Trigonal Nb3VC3 from first principles

The starting structure is that of Nb4C3 (R-3m), with 1/4 of the Nb replaced by V in one ordered arrangement.

VASP relaxed the cell in r2SCAN, with PBE PAW potentials (C, V_sv, Nb_sv), a 520 eV cutoff, Gaussian smearing of 0.1 eV. A copy was also relaxed with PBEsol (VASP) and the machine-learned potential MACE-MPA-0.

Computing times, on virtual CPUs of a shared Intel Xeon server
Method | k-points | One run
r2SCAN (VASP) | 13×13×13 | 3.1 min on 6 CPUs
PBEsol (VASP) | 13×13×13 | 2.4 min on 4 CPUs
MS-PBEl (VASP) | 13×13×13 | 4.2 min on 4 CPUs
MS2 (VASP) | 13×13×13 | 9.2 min on 2 CPUs
MACE-MPA-0 | n/a | under 1 s on 1 CPU
One run is the wall time to compute the 7-atom cell from scratch, at fixed geometry with those k-points, plus any analysis of its bands, orbitals and charges, which differs between methods.

A machine-learned potential finds that this structure, once disturbed, distorts and gains at least 12 meV per atom. The formation energy's elemental references include diamond-cubic C. The density of states is a broadened average over interpolated bands, and can be 20% or more from the value at the Fermi level itself.

Trigonal, R3m (No. 160, hexagonal axes), with a = 3.102 Å, c = 29.890 Å
C 3a (0, 0, 0.7545), 3a (0, 0, 0.9994), 3a (0, 0, 0.2422)
V 3a (0, 0, 0.8769)
Nb 3a (0, 0, 0.6211), 3a (0, 0, 0.3776), 3a (0, 0, 0.1283)

Formation energy (eV/atom): r2SCAN gives −0.650, PBEsol gives −0.600, MACE-MPA-0 gives −0.517
Volume per atom (Å³): r2SCAN gives 11.86, PBEsol gives 11.60, MACE-MPA-0 gives 11.93
Density of states at E_F (states/eV per atom): r2SCAN gives 0.46, PBEsol gives 0.47

It has no band gap in r2SCAN, and the states at the Fermi level are mainly V d and Nb d.

At 0 K, MACE-MPA-0 finds almost no stiffness against one strain.